Relaxed structures: Hf3ZrO8

One point defect at a time was put into Hf3ZrO8: Hf vacancy (site 1 of 2); Hf vacancy (site 2 of 2); Li interstitial. The perfect cell has 24 atoms. Its lattice was held, and the atoms relaxed.

Hf3ZrO8 (Pmm2), relaxed in PBEsol (VASP):
{"group": "Pmm2", "cell": {"a": 3.561, "b": 7.121, "c": 5.142}, "sites": [["Hf", "1d", 0.5, 0.5, 0.5011], ["Hf", "2g", 0, 0.251, 0], ["O", "1a", 0, 0, 0.2003], ["O", "1a", 0, 0, 0.7052], ["O", "1b", 0, 0.5, 0.2024], ["O", "1b", 0, 0.5, 0.7018], ["O", "2h", 0.5, 0.2516, 0.2965], ["O", "2h", 0.5, 0.2526, 0.7986], ["Zr", "1c", 0.5, 0, 0.499]]}

A neutral Hf vacancy (site 1 of 2) in Hf3ZrO8 (Pmm2), 24-atom cell, spin-polarized, relaxed in PBEsol (VASP):
23
Lattice="-3.5611 0 -5.1423 3.5611 0 -5.1423 0 -7.1206 0" pbc="T T T"
O 0 -7.048 -9.106
O 0 -3.609 -9.11
O 0 -3.499 -6.631
O 0 -0.061 -6.58
O -1.703 -1.823 -6.332
O 1.703 -1.823 -6.332
O -1.709 -5.316 -6.209
O 1.709 -5.316 -6.209
Hf 0 -5.343 -5.135
Hf 0 -1.77 -5.08
O 0 -7.054 -4.05
O 0 -3.623 -4.064
O -1.622 -1.785 -3.664
O 1.622 -1.785 -3.664
O -1.874 -5.331 -3.643
O 1.874 -5.331 -3.643
Hf -1.766 -3.513 -2.574
Hf 1.766 -3.513 -2.574
Zr -1.773 -0.051 -2.56
Zr 1.773 -0.051 -2.56
O 0 -6.96 -1.5
O 0 -3.731 -1.544
Hf 0 -5.324 -0.08

A neutral Hf vacancy (site 2 of 2) in Hf3ZrO8 (Pmm2), 24-atom cell, spin-polarized, relaxed in PBEsol (VASP):
{"group": "Amm2", "cell": {"a": 7.121, "b": 7.122, "c": 10.285}, "sites": [["Hf", "2b", 0.5, 0, 0.5075], ["Hf", "8f", 0.2563, 0.2476, 0.2475], ["O", "4c", 0.2323, 0, 0.8533], ["O", "4c", 0.2352, 0, 0.123], ["O", "4c", 0.2461, 0, 0.6094], ["O", "4c", 0.2632, 0, 0.3626], ["O", "4d", 0, 0.2402, 0.39], ["O", "4d", 0, 0.248, 0.6423], ["O", "4e", 0.5, 0.2318, 0.641], ["O", "4e", 0.5, 0.2409, 0.3802], ["Zr", "2a", 0, 0, 0.5022], ["Zr", "2a", 0, 0, 0.9973]]}

A neutral Li interstitial in Hf3ZrO8 (Pmm2), 24-atom cell, spin-polarized, relaxed in PBEsol (VASP):
25
Lattice="-3.5611 0 -5.1423 3.5611 0 -5.1423 0 -7.1206 0" pbc="T T T"
O -0.137 0 -9.281
O -0.015 -3.56 -9.176
Hf 1.781 -3.56 -7.619
Zr -1.781 0 -7.623
O -0.004 -3.56 -6.619
O 0.049 0 -6.638
O -1.781 -5.278 -6.217
O -1.781 -1.843 -6.217
O 1.781 -5.308 -6.137
O 1.781 -1.813 -6.137
Li 1.781 0 -5.318
Hf -3.507 -5.281 -5.132
Hf -0.054 -5.281 -5.132
Hf -3.507 -1.84 -5.132
Hf -0.054 -1.84 -5.132
O 0.137 0 -4.139
O 0.015 -3.56 -4.034
O -1.781 -5.265 -3.666
O -1.781 -1.856 -3.666
O 1.781 -5.328 -3.607
O 1.781 -1.793 -3.607
Zr -1.781 0 -2.775
Hf 1.781 -3.56 -2.603
O 0.004 -3.56 -1.476
O -0.049 0 -1.496
